Relaxed structures from a DFT study of Cu on Pb's site in Pb2ZrTiO6 (R3m)

They can include metastable forms and reference structures, such as a clean host or a free molecule. Learned potentials proposed many of the starting structures, and made any amorphous part.

A periodic cell (CuO36Pb11Ti6Zr6, charge +1), relaxed in HSE06:
60
Lattice="5.7339 -6.621 -4.7477 -2.867 8.2762 -4.7477 5.7339 6.621 4.7477" pbc="T T T"
O 4.303 2.364 -7.666
Ti 2.806 1.631 -6.23
O 4.291 0.831 -5.384
O 7.181 5.812 -5.363
O 5.584 -1.65 -5.277
O 2.951 3.319 -5.327
O 1.45 5.821 -5.32
O 4.36 5.769 -5.343
Pb 5.445 3.359 -4.852
Pb 2.854 -1.546 -4.809
Pb 3.049 8.165 -4.649
Zr 5.838 -0.037 -4.026
Zr 8.468 4.975 -3.897
Zr 2.763 4.892 -3.816
O 3.018 -3.14 -2.869
O 7.243 -0.921 -2.891
O 7.066 3.982 -2.853
O 4.413 4.193 -2.916
O 2.974 6.69 -2.867
O 8.626 6.712 -2.87
O 1.588 9.074 -2.893
O 7.304 9.113 -2.88
O 4.181 -0.617 -2.84
O 5.479 1.675 -2.838
O 1.266 4.128 -2.788
O 4.316 9.012 -2.849
Pb -0.299 6.58 -2.566
Pb 5.483 6.686 -2.455
Pb 5.707 -3.313 -2.397
Pb 8.743 1.769 -2.439
Cu 4.094 0.948 -1.893
Ti 2.811 -1.729 -1.523
Ti 8.568 -1.599 -1.509
Ti 0.086 3.28 -1.456
Ti 5.791 3.382 -1.53
Ti 2.807 8.353 -1.484
O 2.965 0.095 -0.722
O 4.25 2.363 -0.742
O 9.981 2.469 -0.593
O 4.3 7.465 -0.559
O 2.934 9.955 -0.58
O 8.596 -0.018 -0.539
O 7.12 2.52 -0.531
O 5.63 4.907 -0.527
O 7.201 7.426 -0.539
O 1.471 7.506 -0.513
O 4.374 12.484 -0.49
O 1.288 2.539 -0.383
Pb 11.422 0.08 -0.017
Pb 2.982 5.014 -0.04
Pb 5.55 9.951 0.01
Zr 2.866 1.652 0.818
Zr 8.616 1.723 0.868
Zr 5.786 6.684 0.918
O 3.037 3.393 1.807
O 4.287 10.752 1.83
O 7.195 5.631 1.867
O 4.229 5.772 1.857
O 5.607 8.407 1.914
Pb 5.541 3.415 2.229

A periodic cell (CuO36Pb11Ti6Zr6, charge -1), relaxed in HSE06:
60
Lattice="5.7339 -6.621 -4.7477 -2.867 8.2762 -4.7477 5.7339 6.621 4.7477" pbc="T T T"
O 4.277 2.405 -7.643
Ti 2.828 1.644 -6.223
O 5.668 -1.64 -5.349
O 4.294 0.825 -5.348
O 2.944 3.317 -5.333
O 1.411 5.776 -5.317
O 4.303 5.828 -5.321
O 7.156 5.798 -5.347
Pb 2.917 -1.695 -4.78
Pb 5.638 3.302 -4.755
Pb 2.972 8.185 -4.715
Zr 5.75 -0.024 -3.916
Zr 2.813 4.886 -3.853
Zr 8.536 5 -3.889
O 4.227 -0.963 -2.921
O 7.233 -0.89 -2.894
O 5.617 1.743 -2.894
O 7.095 4.036 -2.884
O 1.287 4.09 -2.855
O 4.425 4.191 -2.887
O 2.919 6.677 -2.894
O 8.627 6.727 -2.875
O 1.526 9.019 -2.897
O 4.249 9.008 -2.886
O 7.299 9.089 -2.883
Pb -0.1 6.683 -2.451
Pb 5.834 -3.307 -2.428
Pb 8.701 1.786 -2.435
Pb 5.553 6.586 -2.436
Cu 3.888 1.086 -1.958
Ti 2.877 -1.665 -1.502
Ti 8.606 -1.638 -1.501
Ti 0.081 3.297 -1.486
Ti 5.733 3.331 -1.48
Ti 2.824 8.313 -1.495
O 2.855 -0.036 -0.579
O 8.597 -0.011 -0.585
O 7.136 2.496 -0.575
O 9.973 2.519 -0.587
O 5.737 4.995 -0.598
O 4.276 7.436 -0.584
O 1.424 7.46 -0.578
O 2.893 9.912 -0.587
O 4.308 12.398 -0.584
O 4.33 2.609 -0.479
O 7.181 7.487 -0.544
O 1.3 2.511 -0.438
Pb 0.077 0.073 0
Pb 2.937 4.974 -0.009
Pb 5.62 9.965 -0.001
Zr 2.904 1.675 0.812
Zr 8.628 1.646 0.869
Zr 5.793 6.664 0.89
O 4.241 5.699 1.831
O 4.31 10.706 1.821
O 2.82 3.388 1.881
O 8.559 3.376 1.866
O 7.201 5.651 1.867
O 5.607 8.382 1.892
Pb 5.782 3.437 2.277

A periodic cell (CuO36Pb11Ti6Zr6, charge -3), relaxed in HSE06:
60
Lattice="5.7339 -6.621 -4.7477 -2.867 8.2762 -4.7477 5.7339 6.621 4.7477" pbc="T T T"
O 4.251 2.458 -7.627
Pb 2.852 4.925 -7.13
Ti 2.866 1.654 -6.298
O 5.901 -1.537 -5.258
O 3.005 3.42 -5.277
O 1.461 5.77 -5.328
O 7.194 5.815 -5.348
O 4.332 5.865 -5.301
O 4.453 0.886 -5.242
Pb 5.589 3.208 -4.787
Pb 2.864 -1.557 -4.734
Pb 0.023 3.337 -4.742
Pb 2.849 8.265 -4.721
Pb 8.461 8.271 -4.732
Zr 8.588 4.984 -3.953
Zr 5.71 0.019 -3.818
Zr 2.897 4.933 -3.844
O 4.285 -0.921 -2.851
O 7.329 -0.871 -2.861
O 7.199 4.061 -2.869
O 1.335 4.182 -2.886
O 2.861 6.731 -2.884
O 8.6 6.719 -2.946
O 4.256 9.024 -2.912
O 1.557 9.081 -2.869
O 7.254 9.143 -2.901
O 5.841 1.799 -2.84
O 4.463 4.154 -2.83
Pb 8.529 1.927 -2.458
Pb 5.758 6.633 -2.409
Pb 0.042 6.632 -2.328
Cu 1.897 1.099 -1.983
Ti -0.009 3.322 -1.554
Ti 2.883 -1.677 -1.474
Ti 8.569 -1.577 -1.502
Ti 5.68 3.3 -1.494
Ti 2.883 8.319 -1.5
O 7.217 2.506 -0.588
O 10.018 2.51 -0.573
O 5.83 4.985 -0.587
O 7.177 7.411 -0.593
O 4.351 7.471 -0.599
O 2.925 9.937 -0.607
O 4.371 12.437 -0.569
O 2.964 -0.052 -0.515
O 8.679 -0.012 -0.538
O 1.562 2.601 -0.489
O 1.512 7.512 -0.545
O 4.47 2.542 -0.409
Pb 2.659 4.848 -0.069
Zr 2.85 1.632 0.787
Zr 5.71 6.616 0.83
Zr 8.579 1.724 0.854
O 7.303 5.765 1.844
O 5.815 8.368 1.822
O 4.359 10.693 1.794
O 2.97 3.377 1.891
O 8.645 3.438 1.871
O 4.325 5.689 1.911
Pb 5.446 3.38 2.189

A periodic cell (CuO36Pb11Ti6Zr6, charge +1), relaxed in DD-RSH-CAM:
60
Lattice="5.7339 -6.621 -4.7477 -2.867 8.2762 -4.7477 5.7339 6.621 4.7477" pbc="T T T"
O 4.3 2.369 -7.678
Ti 2.804 1.635 -6.236
O 4.284 0.83 -5.396
O 4.365 5.766 -5.356
O 7.179 5.819 -5.368
O 5.583 -1.647 -5.292
O 2.953 3.321 -5.337
O 1.45 5.813 -5.335
Pb 2.858 -1.538 -4.786
Pb 5.443 3.347 -4.838
Pb 5.69 -6.541 -4.737
Pb 3.048 8.164 -4.627
Zr 5.852 -0.041 -4.03
Zr 8.455 4.97 -3.894
Zr 2.748 4.889 -3.805
O 3.012 -3.132 -2.876
O 7.252 -0.92 -2.903
O 7.048 3.994 -2.854
O 4.398 4.174 -2.926
O 2.976 6.688 -2.873
O 8.625 6.711 -2.876
O 4.311 9.014 -2.862
O 1.589 9.07 -2.892
O 7.298 9.111 -2.885
O 4.186 -0.597 -2.839
O 5.466 1.657 -2.834
O 1.253 4.129 -2.793
Pb -0.3 6.584 -2.553
Pb 5.707 -3.314 -2.385
Pb 8.739 1.758 -2.413
Pb 5.482 6.687 -2.425
Cu 4.112 0.938 -1.861
Ti 2.811 -1.728 -1.523
Ti 8.57 -1.603 -1.515
Ti 0.09 3.278 -1.454
Ti 5.788 3.38 -1.53
Ti 2.802 8.354 -1.485
O 2.98 0.086 -0.725
O 4.267 2.349 -0.74
O 8.597 -0.016 -0.553
O 9.984 2.474 -0.598
O 4.295 7.468 -0.565
O 2.926 9.95 -0.58
O 7.126 2.527 -0.542
O 5.625 4.904 -0.536
O 7.198 7.43 -0.55
O 1.472 7.495 -0.524
O 4.368 12.481 -0.508
O 1.293 2.542 -0.393
Pb 2.997 5.017 -0.025
Pb 5.542 9.957 0.024
Zr 2.872 1.652 0.817
Zr 8.619 1.729 0.871
Zr 5.797 6.691 0.921
O 3.046 3.396 1.798
O 4.277 10.756 1.822
O 7.201 5.646 1.866
O 4.235 5.777 1.85
O 5.602 8.412 1.909
Pb 5.551 3.414 2.263

A periodic cell (CuO36Pb11Ti6Zr6, charge -1), relaxed in DD-RSH-CAM:
60
Lattice="5.7339 -6.621 -4.7477 -2.867 8.2762 -4.7477 5.7339 6.621 4.7477" pbc="T T T"
O 4.277 2.41 -7.653
Ti 2.826 1.643 -6.221
O 4.289 0.826 -5.358
O 7.157 5.805 -5.352
O 5.669 -1.652 -5.345
O 2.936 3.308 -5.331
O 1.414 5.765 -5.325
O 4.307 5.824 -5.341
Pb 2.919 -1.691 -4.743
Pb 5.638 3.286 -4.725
Pb 2.964 8.185 -4.707
Zr 5.76 -0.026 -3.906
Zr 8.528 5.001 -3.882
Zr 2.808 4.878 -3.846
O 4.227 -0.931 -2.903
O 7.242 -0.902 -2.906
O 5.633 1.739 -2.902
O 7.078 4.049 -2.896
O 1.28 4.092 -2.855
O 4.41 4.167 -2.892
O 2.915 6.678 -2.914
O 8.627 6.73 -2.883
O 1.53 9.018 -2.894
O 4.245 9.012 -2.904
O 7.295 9.078 -2.881
Pb 5.843 -3.295 -2.405
Pb 8.692 1.786 -2.404
Pb 5.549 6.588 -2.41
Pb -0.097 6.675 -2.421
Cu 3.752 1.168 -2.081
Ti 2.884 -1.657 -1.487
Ti 8.615 -1.639 -1.501
Ti 0.09 3.29 -1.477
Ti 5.736 3.331 -1.474
Ti 2.823 8.315 -1.494
O 2.871 -0.049 -0.563
O 8.595 -0.008 -0.596
O 7.15 2.513 -0.589
O 9.99 2.51 -0.59
O 5.721 4.987 -0.596
O 4.273 7.443 -0.595
O 1.42 7.462 -0.589
O 7.177 7.476 -0.553
O 2.89 9.913 -0.595
O 4.309 12.401 -0.591
O 4.338 2.578 -0.501
O 1.32 2.508 -0.45
Pb 0.087 0.07 0.024
Pb 2.948 4.956 0.014
Pb 5.609 9.963 0.023
Zr 2.917 1.667 0.823
Zr 8.637 1.643 0.876
Zr 5.796 6.666 0.901
O 4.244 5.704 1.829
O 4.3 10.704 1.811
O 2.845 3.392 1.864
O 8.569 3.385 1.853
O 7.212 5.669 1.867
O 5.618 8.387 1.887
Pb 5.795 3.433 2.306

A periodic cell (CuO36Pb11Ti6Zr6, charge -3), relaxed in DD-RSH-CAM:
60
Lattice="5.7339 -6.621 -4.7477 -2.867 8.2762 -4.7477 5.7339 6.621 4.7477" pbc="T T T"
O 1.612 2.547 -7.589
O 2.981 0.112 -7.49
O 4.317 2.512 -7.527
Ti 2.893 1.637 -6.252
O 5.904 -1.525 -5.265
O 3.011 3.35 -5.303
O 1.482 5.799 -5.288
O 7.24 5.856 -5.316
O 4.382 0.913 -5.249
O 4.405 5.868 -5.248
Pb 5.644 3.2 -4.747
Pb 2.774 8.193 -4.69
Zr 2.823 4.869 -3.891
Zr 8.57 5.047 -3.888
Zr 5.664 -0.013 -3.832
O 3.071 -3.255 -2.899
O 7.359 -0.823 -2.853
O 7.204 4.093 -2.881
O -1.253 4.353 -2.903
O 2.915 6.683 -2.887
O 4.302 9.026 -2.895
O 4.331 -0.912 -2.772
O 5.82 1.801 -2.822
O 1.417 4.067 -2.791
O 4.473 4.19 -2.82
O 1.607 9.076 -2.842
Pb 5.523 -3.485 -2.542
Pb 8.499 1.626 -2.537
Pb -0.16 6.402 -2.425
Pb 5.529 6.516 -2.416
Cu 1.818 1.147 -1.844
Ti 0.088 3.075 -1.693
Ti 8.529 -1.684 -1.524
Ti 2.911 -1.608 -1.523
Ti 5.687 3.29 -1.485
Ti 2.838 8.299 -1.476
O 4.359 7.435 -0.675
O 8.74 0.016 -0.576
O 10.194 2.387 -0.602
O 5.927 5.015 -0.572
O 4.394 12.451 -0.609
O 2.963 -0.012 -0.52
O 7.289 2.593 -0.548
O 7.266 7.53 -0.522
O 3.048 9.92 -0.512
O 4.495 2.585 -0.397
O 1.555 7.584 -0.443
O 1.553 2.746 -0.295
Pb 5.438 10.017 -0.258
Pb 11.228 0.021 -0.239
Pb 2.553 4.838 -0.167
Pb 8.399 4.863 -0.126
Zr 8.582 1.632 0.837
Zr 2.862 1.649 0.896
Zr 5.821 6.791 0.905
O 5.177 8.615 1.516
O 7.358 5.614 1.797
O 3.056 3.449 1.957
O 4.495 5.791 1.995
Pb 5.548 3.604 2.183
